Relaxed structures from a DFT study of interstitial H in MoSi2 (P6222)

They can include metastable forms and reference structures, such as a clean host or a free molecule. Learned potentials proposed many of the starting structures, and made any amorphous part.

A periodic cell (HMo24Si48, charge +1), relaxed in r2SCAN:
73
Lattice="0 -7.9397 -6.5772 0 -7.9397 6.5772 -9.1679 0 -6.5772" pbc="T T T"
Si -8.04 -8.589 -10.954
Mo -8.023 -9.927 -8.772
Si -5.711 -8.587 -8.768
Si -8.048 -7.286 -8.766
Mo -5.736 -5.959 -8.771
Si -8.002 -4.627 -8.767
H -8.918 -13.384 -7.666
Si -6.858 -13.212 -6.56
Mo -9.163 -11.903 -6.58
Mo -4.58 -11.913 -6.566
Si -6.861 -10.607 -6.574
Si -4.594 -9.242 -6.574
Mo -6.875 -7.94 -6.57
Mo -2.291 -7.944 -6.566
Si -9.159 -6.643 -6.575
Si -4.579 -6.642 -6.575
Si -6.883 -5.273 -6.576
Mo -4.584 -3.973 -6.571
Si -6.856 -2.67 -6.589
Si -5.714 -15.228 -4.385
Mo -8.029 -13.893 -4.392
Si -5.745 -12.562 -4.375
Si -8.007 -11.261 -4.381
Si -3.424 -11.259 -4.38
Mo -5.733 -9.925 -4.385
Mo -1.149 -9.925 -4.385
Si -8.038 -8.596 -4.386
Si -3.464 -8.596 -4.38
Si -5.717 -7.289 -4.381
Mo -8.029 -5.951 -4.382
Mo -3.442 -5.956 -4.38
Si -5.745 -4.618 -4.384
Si -1.163 -4.627 -4.38
Si -8.013 -3.288 -4.424
Si -3.423 -3.318 -4.383
Mo -5.734 -1.982 -4.39
Si -1.164 -7.299 -4.341
Si -7.905 -4.542 -2.278
Si -3.467 -15.233 -2.188
Mo -1.153 -13.904 -2.184
Si -3.422 -12.564 -2.189
Si -5.755 -11.262 -2.193
Si -1.183 -11.249 -2.197
Mo -8.024 -9.93 -2.196
Mo -3.442 -9.926 -2.19
Si -5.708 -8.594 -2.188
Si -1.126 -8.599 -2.177
Si -8.035 -7.312 -2.207
Si -3.466 -7.292 -2.188
Mo -5.737 -5.951 -2.193
Mo -1.149 -5.957 -2.188
Si -3.414 -4.626 -2.187
Si -5.72 -3.297 -2.185
Si -1.174 -3.324 -2.193
Mo -3.44 -1.987 -2.191
Si -2.317 -13.21 0.009
Si -2.285 -10.608 0.003
Si -4.589 -9.239 0.003
Si -0.004 -9.239 0.002
Mo -6.881 -7.94 0.005
Mo -2.29 -7.941 0.007
Si -4.573 -6.642 0.002
Si -2.299 -5.275 0.005
Mo 0.001 -3.974 0.003
Si -2.287 -2.677 0.004
Si -0.01 -1.344 -0.007
Si -0.014 -14.71 0.09
Mo -1.149 -9.926 2.191
Si -3.454 -8.591 2.196
Si -1.134 -7.289 2.193
Mo -3.438 -5.956 2.196
Si -1.161 -4.623 2.196
Si -1.126 -8.6 4.386

A periodic cell (HMo24Si48, charge -1), relaxed in r2SCAN:
73
Lattice="0 -7.9397 -6.5772 0 -7.9397 6.5772 -9.1679 0 -6.5772" pbc="T T T"
H -8.996 -7.486 -11.075
Si -7.956 -8.721 -10.994
Mo -8.006 -9.917 -8.79
Si -5.703 -8.58 -8.785
Si -8.026 -7.263 -8.782
Mo -5.715 -5.951 -8.771
Si -8.015 -4.621 -8.793
Si -9.153 -14.552 -6.619
Si -6.863 -13.21 -6.601
Mo -9.165 -11.889 -6.607
Si -6.863 -10.609 -6.592
Si -4.595 -9.239 -6.607
Mo -6.877 -7.935 -6.587
Mo -2.29 -7.923 -6.588
Si -9.166 -6.649 -6.595
Si -4.579 -6.64 -6.596
Si -6.887 -5.275 -6.601
Si -6.871 -2.688 -6.601
Si -5.723 -15.217 -4.41
Mo -7.949 -13.802 -4.443
Si -5.755 -12.546 -4.404
Si -7.997 -11.263 -4.393
Si -3.425 -11.273 -4.404
Mo -1.184 -9.971 -4.41
Mo -5.725 -9.905 -4.416
Si -8.043 -8.594 -4.395
Si -3.502 -8.629 -4.41
Si -5.724 -7.287 -4.394
Mo -8.027 -5.961 -4.4
Mo -3.455 -5.955 -4.408
Si -5.755 -4.622 -4.397
Si -1.13 -4.63 -4.387
Si -8.022 -3.362 -4.393
Si -3.405 -3.328 -4.398
Mo -5.722 -1.996 -4.402
Si -1.357 -7.34 -4.333
Si -3.463 -15.227 -2.207
Mo -1.151 -13.902 -2.212
Si -3.42 -12.568 -2.204
Si -5.757 -11.258 -2.212
Si -1.179 -11.269 -2.21
Mo -8.038 -9.922 -2.196
Mo -3.452 -9.936 -2.2
Si -5.718 -8.605 -2.203
Si -1.12 -8.609 -2.202
Si -8.053 -7.305 -2.205
Si -3.477 -7.304 -2.194
Mo -5.73 -5.957 -2.201
Mo -1.184 -5.97 -2.18
Si -7.992 -4.622 -2.197
Si -3.42 -4.627 -2.203
Si -5.752 -3.322 -2.203
Si -1.18 -3.333 -2.203
Mo -3.44 -1.985 -2.202
Si -2.292 -13.199 -0.016
Mo -4.581 -11.912 -0.002
Si -2.282 -10.608 -0.018
Si -4.588 -9.253 -0.018
Si -0.003 -9.241 -0.02
Mo -6.873 -7.975 -0.027
Mo -2.289 -7.958 -0.002
Si -4.581 -6.656 -0.016
Si -2.313 -5.281 -0.016
Mo -4.58 -3.969 -0.018
Mo -0.008 -3.986 -0.01
Si -2.292 -2.684 -0.021
Si -0.019 -1.301 -0.002
Mo -1.144 -9.934 2.177
Si -3.459 -8.594 2.182
Si -1.125 -7.305 2.178
Mo -3.451 -5.97 2.168
Si -1.18 -4.63 2.178
Si -1.121 -8.592 4.379

A periodic cell (HMo24Si48, atomic moments summing to 0.8 μB), relaxed in r2SCAN:
73
Lattice="0 -7.9397 -6.5772 0 -7.9397 6.5772 -9.1679 0 -6.5772" pbc="T T T"
H -8.937 -7.41 -11.173
Si -7.945 -8.733 -10.984
Mo -8.016 -9.928 -8.783
Si -5.702 -8.59 -8.781
Si -8.03 -7.28 -8.779
Mo -5.724 -5.96 -8.774
Si -8.003 -4.622 -8.779
Si -9.163 -14.558 -6.628
Si -6.873 -13.21 -6.597
Si -6.867 -10.615 -6.59
Si -4.598 -9.246 -6.603
Mo -6.878 -7.943 -6.586
Mo -2.293 -7.929 -6.587
Si -9.161 -6.646 -6.592
Si -4.581 -6.644 -6.595
Si -6.885 -5.278 -6.592
Si -6.868 -2.686 -6.596
Si -5.713 -15.225 -4.4
Mo -7.988 -13.856 -4.419
Si -5.75 -12.556 -4.397
Si -8.005 -11.263 -4.395
Si -3.424 -11.27 -4.4
Mo -5.736 -9.918 -4.411
Mo -1.167 -9.945 -4.407
Si -8.042 -8.597 -4.396
Si -3.51 -8.627 -4.408
Si -5.727 -7.29 -4.395
Mo -8.027 -5.961 -4.4
Mo -3.462 -5.952 -4.403
Si -5.754 -4.624 -4.395
Si -1.153 -4.625 -4.397
Si -8.016 -3.363 -4.391
Si -3.412 -3.326 -4.397
Mo -5.721 -2 -4.401
Si -1.366 -7.325 -4.335
Si -3.465 -15.229 -2.208
Mo -1.157 -13.9 -2.215
Si -3.422 -12.569 -2.206
Si -5.755 -11.261 -2.208
Si -1.181 -11.267 -2.21
Mo -8.032 -9.925 -2.196
Mo -3.45 -9.934 -2.202
Si -5.718 -8.603 -2.202
Si -1.117 -8.605 -2.201
Si -8.05 -7.3 -2.21
Si -3.48 -7.302 -2.197
Mo -5.733 -5.958 -2.201
Mo -1.16 -5.96 -2.199
Si -7.998 -4.629 -2.199
Si -3.418 -4.625 -2.202
Si -5.753 -3.326 -2.2
Si -1.175 -3.325 -2.204
Mo -3.44 -1.988 -2.201
Si -2.301 -13.206 -0.018
Mo -4.582 -11.914 -0.004
Mo -0.002 -11.906 -0.021
Si -2.284 -10.612 -0.017
Si -4.588 -9.249 -0.016
Si -0.006 -9.242 -0.015
Mo -6.871 -7.953 -0.015
Mo -2.288 -7.949 -0.01
Si -4.576 -6.649 -0.014
Si -2.304 -5.279 -0.016
Mo -4.58 -3.974 -0.012
Mo -0.002 -3.978 -0.007
Si -2.285 -2.68 -0.017
Si -0.014 -1.294 -0.004
Mo -1.145 -9.929 2.175
Si -3.453 -8.595 2.18
Si -1.13 -7.299 2.177
Mo -3.446 -5.964 2.169
Si -1.176 -4.628 2.177
Si -1.125 -8.594 4.375

A periodic cell (HMo24Si48, atomic moments summing to 0.8 μB), relaxed in r2SCAN:
73
Lattice="0 -7.9397 -6.5772 0 -7.9397 6.5772 -9.1679 0 -6.5772" pbc="T T T"
Si -8.023 -8.592 -10.976
Mo -8.008 -9.933 -8.785
Si -5.692 -8.596 -8.785
Si -8.031 -7.298 -8.782
Mo -5.715 -5.959 -8.785
Si -7.982 -4.624 -8.783
Si -9.143 -14.583 -6.594
Si -6.848 -13.231 -6.554
Mo -9.148 -11.917 -6.589
Si -6.847 -10.614 -6.592
Si -9.158 -9.246 -6.592
Si -4.575 -9.244 -6.594
Mo -6.856 -7.956 -6.595
Mo -2.279 -7.954 -6.575
Si -9.141 -6.643 -6.594
Si -4.557 -6.648 -6.596
Si -6.858 -5.274 -6.599
Mo -9.151 -3.972 -6.587
Si -6.844 -2.669 -6.598
Si -9.158 -1.306 -6.594
Si -5.695 -15.236 -4.395
Mo -8.01 -13.898 -4.401
Si -5.73 -12.56 -4.389
Si -7.994 -11.26 -4.399
Si -3.441 -11.243 -4.394
Mo -5.718 -9.928 -4.403
Mo -1.129 -9.931 -4.404
Si -8.024 -8.589 -4.402
Si -3.44 -8.592 -4.395
Si -5.693 -7.291 -4.404
Si -1.113 -7.294 -4.402
Mo -3.429 -5.962 -4.404
Mo -7.972 -5.948 -4.429
Si -5.718 -4.617 -4.402
Si -1.151 -4.622 -4.398
Si -7.966 -3.311 -4.416
Si -3.403 -3.32 -4.404
Mo -5.706 -1.983 -4.416
H -9.162 -5.061 -3.334
Si -3.447 -15.23 -2.203
Mo -1.159 -13.88 -2.205
Si -3.404 -12.56 -2.205
Si -5.743 -11.259 -2.204
Si -1.17 -11.243 -2.188
Mo -8.003 -9.929 -2.205
Mo -3.427 -9.923 -2.202
Si -5.696 -8.593 -2.206
Si -1.103 -8.59 -2.207
Si -8.021 -7.299 -2.205
Si -3.447 -7.292 -2.209
Mo -5.715 -5.958 -2.198
Mo -1.128 -5.96 -2.212
Si -3.399 -4.621 -2.22
Si -5.707 -3.302 -2.215
Si -1.151 -3.318 -2.208
Mo -3.423 -1.987 -2.199
Si -7.878 -4.588 -2.124
Si -2.303 -5.291 -0.059
Si -2.288 -13.22 -0.014
Mo -4.561 -11.915 -0.014
Si -2.269 -10.614 -0.012
Si -4.572 -9.241 -0.018
Mo -6.855 -7.937 -0.003
Mo -2.271 -7.938 -0.015
Si -4.557 -6.65 -0.014
Mo -4.566 -3.977 -0.009
Si -2.269 -2.676 -0.016
Si -1.261 -4.58 2.089
Mo -1.137 -9.931 2.161
Si -3.435 -8.591 2.18
Si -1.115 -7.312 2.175
Mo -3.421 -5.951 2.167
Si -1.108 -8.595 4.374

A periodic cell (HMo24Si48, charge -1), relaxed in r2SCAN:
73
Lattice="0 -7.9397 -6.5772 0 -7.9397 6.5772 -9.1679 0 -6.5772" pbc="T T T"
Si -8.02 -8.598 -10.979
Mo -8.007 -9.928 -8.787
Si -5.69 -8.602 -8.79
Si -8.034 -7.305 -8.785
Mo -5.712 -5.957 -8.789
Si -7.983 -4.619 -8.782
Si -9.15 -14.581 -6.592
Si -6.858 -13.227 -6.566
Mo -9.15 -11.918 -6.588
Si -6.848 -10.617 -6.598
Si -4.578 -9.251 -6.595
Si -9.156 -9.245 -6.59
Mo -6.852 -7.975 -6.612
Mo -2.294 -7.973 -6.556
Si -4.556 -6.657 -6.597
Si -9.129 -6.643 -6.594
Si -6.84 -5.273 -6.612
Mo -9.149 -3.964 -6.586
Si -6.845 -2.666 -6.598
Si -9.16 -1.307 -6.593
Mo -7.914 -5.933 -4.485
Si -5.693 -15.235 -4.396
Mo -8.014 -13.896 -4.398
Si -5.734 -12.559 -4.392
Si -7.999 -11.257 -4.402
Si -3.433 -11.247 -4.391
Mo -5.721 -9.929 -4.401
Mo -1.119 -9.933 -4.389
Si -8.018 -8.574 -4.409
Si -3.445 -8.594 -4.391
Si -5.694 -7.289 -4.415
Si -1.115 -7.3 -4.399
Mo -3.433 -5.963 -4.402
Si -5.716 -4.612 -4.409
Si -1.158 -4.619 -4.398
Si -7.959 -3.331 -4.405
Si -3.402 -3.321 -4.404
Mo -5.697 -1.976 -4.426
Si -3.449 -15.228 -2.195
Mo -1.194 -13.848 -2.178
Si -3.405 -12.553 -2.202
Si -5.745 -11.255 -2.204
Si -1.179 -11.25 -2.187
Mo -8.002 -9.924 -2.209
Mo -3.431 -9.916 -2.205
Si -5.7 -8.589 -2.208
Si -1.098 -8.588 -2.204
Si -8.026 -7.289 -2.212
Si -3.448 -7.287 -2.208
Mo -5.715 -5.955 -2.195
Mo -1.126 -5.959 -2.211
Si -7.897 -4.588 -2.156
Si -3.398 -4.621 -2.213
Si -5.706 -3.301 -2.219
Si -1.147 -3.313 -2.204
Mo -3.428 -1.986 -2.196
Si -2.3 -13.227 -0.013
Mo -4.558 -11.912 -0.018
Si -2.269 -10.615 -0.016
Si -4.568 -9.235 -0.02
Mo -6.855 -7.931 -0.003
Mo -2.268 -7.931 -0.016
Si -4.557 -6.642 -0.013
Si -2.292 -5.288 -0.047
Mo -4.565 -3.979 0.001
Si -2.265 -2.672 -0.008
Si -1.235 -4.586 2.114
Mo -1.14 -9.933 2.152
Si -3.426 -8.585 2.182
Si -1.102 -7.313 2.183
Mo -3.418 -5.949 2.172
H -0.05 -5.147 3.265
Si -1.112 -8.588 4.382

A periodic cell (HMo54Si108, charge +1), relaxed in r2SCAN:
163
Lattice="0 0 13.1544 13.7519 0 0 6.876 11.9095 0" pbc="T T T"
Si 9.163 1.298 0.002
Si 2.323 2.67 0.021
Si 6.876 2.669 0.002
Si 11.439 2.674 0.007
Mo 4.587 3.97 -0.001
Si 6.877 5.269 0
Si 11.457 5.275 0.001
Si 16.05 5.277 -0.001
Si 4.585 6.641 0.001
Si 9.168 6.638 0
Si 9.171 9.236 -0.001
Si 13.75 9.241 0
Si 18.331 9.236 0.002
Si 11.459 10.607 0.001
Si 16.038 10.606 -0.001
Mo 18.335 11.906 0.003
Si 13.729 1.175 0.086
Si 3.458 0.649 2.191
Si 8.039 0.649 2.194
Si 12.594 0.638 2.234
Mo 5.729 1.984 2.193
Mo 10.313 1.983 2.196
Mo 14.89 1.986 2.186
Si 3.423 3.322 2.199
Si 8.001 3.32 2.194
Si 12.586 3.317 2.194
Si 5.752 4.62 2.193
Si 10.332 4.62 2.193
Si 14.916 4.621 2.193
Mo 8.022 5.954 2.193
Mo 12.607 5.952 2.19
Mo 17.188 5.955 2.192
Si 5.709 7.288 2.194
Si 10.294 7.29 2.191
Si 14.877 7.29 2.191
Si 8.042 8.587 2.194
Si 12.624 8.59 2.191
Si 17.207 8.588 2.194
Mo 5.728 9.921 2.198
Mo 10.311 9.925 2.192
Mo 14.896 9.924 2.192
Si 7.999 11.253 2.196
Si 12.585 11.259 2.193
Si 17.161 11.255 2.193
Si 5.708 0.65 4.384
Si 10.289 0.648 4.389
Si 1.125 0.65 4.384
Mo 3.433 1.985 4.381
Mo 8.02 1.985 4.384
Mo 12.604 1.986 4.388
Si 5.749 3.32 4.384
Si 10.331 3.321 4.386
Si 14.915 3.32 4.384
Si 3.418 4.62 4.382
Si 8.001 4.62 4.384
Si 12.583 4.621 4.382
Mo 5.729 5.955 4.383
Mo 10.313 5.955 4.382
Mo 14.896 5.955 4.381
Si 8.041 7.29 4.385
Si 12.623 7.29 4.382
Si 17.209 7.29 4.384
Si 5.707 8.587 4.385
Si 10.293 8.59 4.384
Si 14.876 8.59 4.384
Mo 8.021 9.926 4.386
Mo 12.603 9.925 4.383
Mo 17.187 9.925 4.385
Si 10.332 11.259 4.385
Si 14.915 11.259 4.385
Si 19.5 11.252 4.397
Mo 2.29 0.003 6.578
Mo 6.875 0.001 6.576
Mo 11.459 0.001 6.578
Si 4.583 1.302 6.575
Si 9.166 1.302 6.579
Si 13.751 1.302 6.576
Si 2.291 2.669 6.577
Si 6.875 2.67 6.577
Si 11.457 2.67 6.578
Mo 4.583 3.97 6.573
Mo 9.167 3.97 6.577
Mo 13.75 3.97 6.571
Si 6.876 5.272 6.576
Si 11.458 5.271 6.575
Si 16.051 5.276 6.563
Si 4.585 6.642 6.575
Si 9.167 6.639 6.576
Si 13.751 6.643 6.571
Mo 6.876 7.94 6.576
Mo 11.459 7.94 6.575
Mo 16.043 7.941 6.574
Si 9.168 9.24 6.576
Si 13.751 9.242 6.575
Si 18.335 9.241 6.577
Si 6.876 10.608 6.579
Si 11.459 10.61 6.576
Si 16.043 10.61 6.576
Si 14.912 4.652 8.726
Si 3.459 0.65 8.769
Si 8.041 0.651 8.769
Si 12.624 0.651 8.767
Mo 5.728 1.987 8.771
Mo 10.318 1.986 8.773
Mo 14.893 1.992 8.777
Si 3.423 3.326 8.764
Si 8.002 3.32 8.769
Si 12.589 3.322 8.766
Si 5.752 4.621 8.765
Si 10.333 4.621 8.767
Mo 3.44 5.959 8.765
Mo 8.022 5.956 8.77
Mo 12.607 5.957 8.766
Si 5.712 7.292 8.767
Si 10.293 7.291 8.766
Si 14.878 7.3 8.766
Si 8.043 8.588 8.767
Si 12.624 8.593 8.765
Si 17.21 8.593 8.766
Mo 10.315 9.926 8.769
Mo 14.898 9.927 8.77
Mo 19.481 9.926 8.771
Si 8.002 11.255 8.761
Si 12.586 11.261 8.767
Si 17.169 11.26 8.768
Si 1.14 0.622 10.94
Si 15.014 3.403 10.875
Si 10.289 0.646 10.964
Si 5.71 0.651 10.959
Mo 3.433 1.992 10.961
Mo 8.021 1.985 10.963
Mo 12.601 1.978 10.973
Si 5.754 3.319 10.961
Si 10.328 3.321 10.959
Si 3.453 4.644 10.963
Si 8.001 4.62 10.961
Si 12.571 4.636 10.952
Mo 5.73 5.956 10.961
Mo 10.313 5.956 10.96
Mo 14.9 5.957 10.955
Si 8.043 7.29 10.96
Si 12.626 7.295 10.958
Si 17.21 7.296 10.958
Si 5.708 8.588 10.959
Si 10.294 8.59 10.959
Si 14.877 8.596 10.961
Mo 8.022 9.922 10.959
Mo 12.604 9.926 10.961
Mo 17.189 9.926 10.962
Si 10.338 11.259 10.962
Si 14.915 11.261 10.96
Si 19.499 11.252 10.961
H 13.994 2.505 12.058
Mo 13.756 3.977 13.14
Mo 2.284 -0.001 13.152
Mo 6.874 0 13.153
Si 4.587 1.297 13.152
Mo 9.167 3.969 13.153
Si 13.753 6.644 13.151
Mo 6.875 7.938 13.153
Mo 11.46 7.939 13.151
Mo 16.043 7.939 13.151
Si 6.872 10.566 13.151

A periodic cell (HMo24Si48, charge +1), relaxed in r2SCAN:
73
Lattice="0 -7.9397 -6.5772 0 -7.9397 6.5772 -9.1679 0 -6.5772" pbc="T T T"
Si -8.045 -8.59 -10.958
Mo -8.031 -9.929 -8.776
Si -5.716 -8.593 -8.771
Si -8.055 -7.292 -8.758
Mo -5.744 -5.955 -8.77
Si -8.009 -4.625 -8.756
Si -6.816 -13.283 -6.662
Si -6.858 -10.589 -6.6
Si -4.595 -9.241 -6.579
Mo -6.88 -7.944 -6.574
Mo -2.299 -7.941 -6.575
Si -9.166 -6.64 -6.574
Si -4.58 -6.641 -6.582
Si -6.887 -5.271 -6.576
Mo -4.584 -3.971 -6.573
Si -6.869 -2.678 -6.572
H -7.807 -12.441 -5.483
Si -5.717 -15.225 -4.384
Mo -8.038 -13.891 -4.381
Si -5.729 -12.56 -4.367
Si -3.428 -11.259 -4.39
Mo -5.752 -9.931 -4.388
Mo -1.156 -9.921 -4.39
Si -8.041 -8.571 -4.381
Si -3.46 -8.593 -4.385
Si -5.713 -7.294 -4.396
Si -1.142 -7.289 -4.384
Mo -8.028 -5.952 -4.39
Mo -3.441 -5.956 -4.394
Si -5.751 -4.619 -4.393
Si -1.185 -4.626 -4.373
Si -8.014 -3.315 -4.389
Si -3.428 -3.318 -4.388
Mo -5.741 -1.98 -4.394
Si -8.036 -11.162 -4.301
Si -3.47 -15.228 -2.194
Mo -1.157 -13.894 -2.198
Si -3.424 -12.563 -2.192
Si -5.759 -11.256 -2.185
Si -1.181 -11.258 -2.206
Mo -8.027 -9.906 -2.162
Mo -3.448 -9.926 -2.197
Si -5.71 -8.592 -2.193
Si -1.133 -8.596 -2.192
Si -8.055 -7.287 -2.198
Si -3.459 -7.293 -2.198
Mo -5.722 -5.965 -2.226
Mo -1.155 -5.961 -2.19
Si -8.008 -4.621 -2.205
Si -3.421 -4.626 -2.199
Si -5.757 -3.32 -2.204
Si -1.185 -3.32 -2.182
Mo -3.446 -1.988 -2.199
Si -0.01 -14.59 -0.01
Si -2.307 -13.213 -0.005
Mo -0.006 -11.919 -0.004
Si -2.289 -10.61 -0.003
Si -4.595 -9.242 -0.003
Si -0.009 -9.239 -0.003
Mo -6.877 -7.918 0.004
Mo -2.291 -7.947 0.01
Si -4.56 -6.652 -0.007
Si -2.302 -5.269 -0.002
Mo -4.599 -3.98 -0.001
Mo -0.004 -3.97 0.004
Si -2.29 -2.669 -0.001
Si -0.018 -1.294 0.008
Mo -1.138 -9.934 2.194
Si -3.468 -8.589 2.194
Si -1.137 -7.286 2.194
Mo -3.447 -5.951 2.188
Si -1.169 -4.622 2.191
Si -1.133 -8.589 4.39

A periodic cell (HMo24Si48, charge +1), relaxed in r2SCAN:
73
Lattice="0 -7.9397 -6.5772 0 -7.9397 6.5772 -9.1679 0 -6.5772" pbc="T T T"
Si -8.033 -8.591 -10.962
Mo -8.029 -9.921 -8.777
Si -5.705 -8.587 -8.772
Si -8.043 -7.281 -8.775
Mo -5.729 -5.947 -8.779
Si -7.998 -4.614 -8.776
Si -6.883 -13.199 -6.581
Si -6.864 -10.602 -6.587
Si -4.59 -9.229 -6.586
Mo -6.869 -7.933 -6.584
Mo -2.282 -7.92 -6.568
Si -9.159 -6.638 -6.592
Si -4.577 -6.631 -6.584
Si -6.877 -5.258 -6.594
Mo -9.166 -3.959 -6.582
Si -6.86 -2.667 -6.579
Si -5.703 -15.224 -4.38
Mo -8.018 -13.888 -4.399
Si -5.744 -12.557 -4.39
Si -3.425 -11.25 -4.394
Si -7.999 -11.249 -4.387
Mo -5.727 -9.919 -4.401
Mo -1.151 -9.919 -4.387
Si -8.035 -8.6 -4.417
Si -3.461 -8.584 -4.389
Si -5.715 -7.281 -4.4
Si -1.14 -7.299 -4.36
Mo -8.024 -5.932 -4.427
Mo -3.45 -5.939 -4.383
Si -5.744 -4.613 -4.39
Si -1.176 -4.604 -4.379
Si -8.001 -3.314 -4.387
Si -3.43 -3.302 -4.385
Mo -5.725 -1.981 -4.387
Si -8.009 -7.26 -2.313
Si -3.458 -15.222 -2.195
Mo -1.132 -13.883 -2.199
Si -3.418 -12.55 -2.208
Si -5.752 -11.254 -2.202
Si -1.173 -11.251 -2.199
Mo -8.009 -9.911 -2.204
Mo -3.439 -9.919 -2.202
Si -5.701 -8.595 -2.205
Si -1.126 -8.59 -2.187
Si -3.467 -7.284 -2.197
Mo -5.757 -5.965 -2.197
Mo -1.144 -5.946 -2.203
Si -8.009 -4.621 -2.196
Si -3.409 -4.609 -2.194
Si -5.76 -3.316 -2.196
Si -1.169 -3.305 -2.196
Mo -3.432 -1.975 -2.19
H -8.419 -7.705 -0.606
Si -2.345 -13.172 -0.016
Mo -4.582 -11.897 -0.004
Mo -0.005 -11.887 0.009
Si -2.281 -10.59 -0.002
Si -4.578 -9.242 -0.005
Si -0.009 -9.226 -0.011
Mo -6.845 -7.963 0.019
Mo -2.288 -7.93 -0.002
Si -4.568 -6.636 -0.002
Si -2.297 -5.268 -0.008
Mo -4.584 -3.972 -0.006
Si -2.296 -2.675 -0.003
Si -0.041 -1.385 0.012
Si -0.14 -14.418 0.095
Mo -1.143 -9.908 2.189
Si -3.446 -8.584 2.193
Si -1.131 -7.277 2.187
Mo -3.433 -5.949 2.19
Si -1.163 -4.614 2.185
Si -1.11 -8.575 4.385

A periodic cell (HMo24Si48, charge +1), relaxed in r2SCAN:
73
Lattice="0 -7.9397 -6.5772 0 -7.9397 6.5772 -9.1679 0 -6.5772" pbc="T T T"
Si -8.03 -8.595 -10.972
Mo -8 -9.93 -8.777
Si -5.707 -8.589 -8.772
Si -8.045 -7.295 -8.777
Mo -5.729 -5.965 -8.779
Si -8.009 -4.627 -8.79
Si -9.149 -14.588 -6.588
Si -6.876 -13.224 -6.583
Mo -9.151 -11.915 -6.58
Si -4.585 -9.25 -6.575
Mo -2.283 -7.955 -6.583
Mo -6.871 -7.949 -6.575
Si -9.162 -6.653 -6.585
Si -4.568 -6.662 -6.595
Si -6.914 -5.285 -6.64
Mo -9.164 -3.979 -6.587
Si -6.863 -2.68 -6.591
Mo -4.563 -11.922 -6.544
Si -6.897 -10.596 -6.517
Si -5.732 -4.874 -4.528
Si -5.707 -15.223 -4.392
Mo -8.018 -13.903 -4.393
Si -5.744 -12.572 -4.383
Si -8.012 -11.271 -4.375
Si -3.406 -11.268 -4.379
Mo -5.724 -9.934 -4.384
Mo -1.131 -9.934 -4.392
Si -8.041 -8.602 -4.386
Si -3.436 -8.605 -4.387
Si -5.702 -7.366 -4.371
Si -1.118 -7.3 -4.397
Mo -8.011 -5.962 -4.4
Mo -3.43 -5.97 -4.405
Si -1.156 -4.633 -4.393
Si -8.018 -3.319 -4.404
Si -3.389 -3.327 -4.411
Mo -5.726 -1.961 -4.414
H -5.571 -3.493 -3.654
Si -3.453 -15.235 -2.202
Mo -1.132 -13.902 -2.204
Si -3.406 -12.571 -2.197
Si -5.749 -11.27 -2.199
Si -1.157 -11.271 -2.201
Mo -8.019 -9.934 -2.199
Mo -3.429 -9.935 -2.198
Si -5.701 -8.606 -2.18
Si -1.12 -8.598 -2.202
Si -8.04 -7.295 -2.199
Si -3.455 -7.296 -2.197
Mo -5.718 -5.96 -2.197
Mo -1.15 -5.966 -2.205
Si -7.972 -4.624 -2.208
Si -3.434 -4.626 -2.205
Si -1.181 -3.33 -2.199
Mo -3.456 -1.999 -2.203
Si -5.772 -3.281 -2.014
Si -2.286 -13.22 -0.014
Mo -4.572 -11.921 -0.006
Si -2.27 -10.614 -0.015
Si -4.579 -9.244 -0.012
Si -0.005 -9.246 -0.011
Mo -2.281 -7.951 -0.003
Mo -6.868 -7.946 -0.006
Si -4.564 -6.649 -0.005
Si -2.294 -5.279 -0.011
Si -2.277 -2.678 -0.003
Si 0.001 -1.309 -0.011
Mo -1.146 -9.93 2.188
Si -3.444 -8.591 2.186
Si -1.129 -7.298 2.187
Mo -3.429 -5.965 2.187
Si -1.155 -4.631 2.185
Si -1.117 -8.599 4.381

A periodic cell (HMo24Si48, charge +1), relaxed in HSE06:
73
Lattice="0 -7.9397 -6.5772 0 -7.9397 6.5772 -9.1679 0 -6.5772" pbc="T T T"
Si -8.038 -8.591 -10.954
Mo -8.021 -9.928 -8.772
Si -5.711 -8.587 -8.768
Si -8.045 -7.286 -8.766
Mo -5.735 -5.958 -8.771
Si -8.003 -4.627 -8.766
H -8.976 -13.347 -7.667
Si -6.856 -13.212 -6.559
Mo -9.164 -11.903 -6.582
Mo -4.581 -11.911 -6.568
Si -6.861 -10.606 -6.574
Si -4.593 -9.242 -6.575
Mo -6.876 -7.94 -6.57
Mo -2.288 -7.941 -6.567
Si -9.16 -6.642 -6.575
Si -4.58 -6.641 -6.575
Si -6.883 -5.274 -6.575
Mo -4.584 -3.973 -6.572
Si -6.857 -2.67 -6.588
Si -5.713 -15.228 -4.385
Mo -8.03 -13.895 -4.393
Si -5.742 -12.563 -4.376
Si -8.007 -11.261 -4.381
Si -3.423 -11.26 -4.381
Mo -5.731 -9.927 -4.384
Mo -1.147 -9.928 -4.383
Si -8.037 -8.598 -4.386
Si -3.462 -8.598 -4.381
Si -5.716 -7.29 -4.381
Mo -8.028 -5.951 -4.378
Mo -3.44 -5.958 -4.38
Si -5.743 -4.619 -4.385
Si -1.162 -4.629 -4.379
Si -8.012 -3.289 -4.423
Si -3.422 -3.319 -4.384
Mo -5.731 -1.984 -4.39
Si -1.163 -7.3 -4.341
Si -7.902 -4.542 -2.276
Si -3.466 -15.235 -2.189
Mo -1.153 -13.907 -2.179
Si -3.422 -12.564 -2.19
Si -5.753 -11.263 -2.193
Si -1.184 -11.249 -2.197
Mo -8.024 -9.931 -2.195
Mo -3.441 -9.927 -2.191
Si -5.708 -8.595 -2.188
Si -1.126 -8.598 -2.177
Si -8.035 -7.313 -2.207
Si -3.464 -7.293 -2.188
Mo -5.736 -5.951 -2.194
Mo -1.147 -5.958 -2.188
Si -3.414 -4.626 -2.187
Si -5.717 -3.297 -2.186
Si -1.173 -3.325 -2.193
Mo -3.44 -1.988 -2.191
Si -2.318 -13.208 0.01
Si -2.287 -10.607 0.003
Si -4.588 -9.24 0.002
Si -0.003 -9.24 0.002
Mo -6.883 -7.94 0.004
Mo -2.291 -7.94 0.007
Si -4.573 -6.641 0.002
Si -2.298 -5.275 0.004
Mo 0 -3.973 0.004
Si -2.288 -2.675 0.004
Si -0.009 -1.346 -0.007
Si -0.013 -14.711 0.09
Mo -1.146 -9.928 2.192
Si -3.452 -8.593 2.196
Si -1.133 -7.29 2.193
Mo -3.434 -5.958 2.197
Si -1.159 -4.625 2.196
Si -1.126 -8.602 4.386
